Relaxed structures: YZn

In YZn, every Y atom was replaced by Ti, Ag, La or Gd. Each began in the structure of YZn, and the atoms and the lattice relaxed within its symmetry.

GdZn (Pm-3m), spin-polarized, relaxed in PBE (VASP):
{"group": "Pm-3m", "cell": {"a": 3.607}, "sites": [["Gd", "1a", 0, 0, 0], ["Zn", "1b", 0.5, 0.5, 0.5]]}
